Relaxed structures: TaMoSe4

In TaMoSe4, every Mo atom was replaced by Ti, Zr, Sn or W. Each began in the structure of TaMoSe4, and the atoms and the lattice relaxed within its symmetry.

TaSnSe4 (P-3m1), relaxed in PBE+D3(BJ) (GPAW):
{"group": "P-3m1", "cell": {"a": 3.586, "c": 24.456}, "sites": [["Se", "2d", "1/3", "2/3", 0.0599], ["Se", "2d", "1/3", "2/3", 0.1926], ["Se", "2d", "1/3", "2/3", 0.549], ["Se", "2d", "1/3", "2/3", 0.6942], ["Sn", "2d", "1/3", "2/3", 0.3773], ["Ta", "2d", "1/3", "2/3", 0.8735]]}

TaWSe4 (P-3m1), relaxed in PBE+D3(BJ) (GPAW):
{"group": "P-3m1", "cell": {"a": 3.351, "c": 25.408}, "sites": [["Se", "2d", "1/3", "2/3", 0.0584], ["Se", "2d", "1/3", "2/3", 0.1929], ["Se", "2d", "1/3", "2/3", 0.5593], ["Se", "2d", "1/3", "2/3", 0.6897], ["Ta", "2d", "1/3", "2/3", 0.8744], ["W", "2d", "1/3", "2/3", 0.3755]]}

TaZrSe4 (P-3m1), held on the lattice of TaMoSe4, relaxed in PBE+D3(BJ) (GPAW):
{"group": "P-3m1", "cell": {"a": 3.352, "c": 25.331}, "sites": [["Se", "2d", "1/3", "2/3", 0.0564], ["Se", "2d", "1/3", "2/3", 0.1907], ["Se", "2d", "1/3", "2/3", 0.5561], ["Se", "2d", "1/3", "2/3", 0.6967], ["Ta", "2d", "1/3", "2/3", 0.8764], ["Zr", "2d", "1/3", "2/3", 0.3736]]}
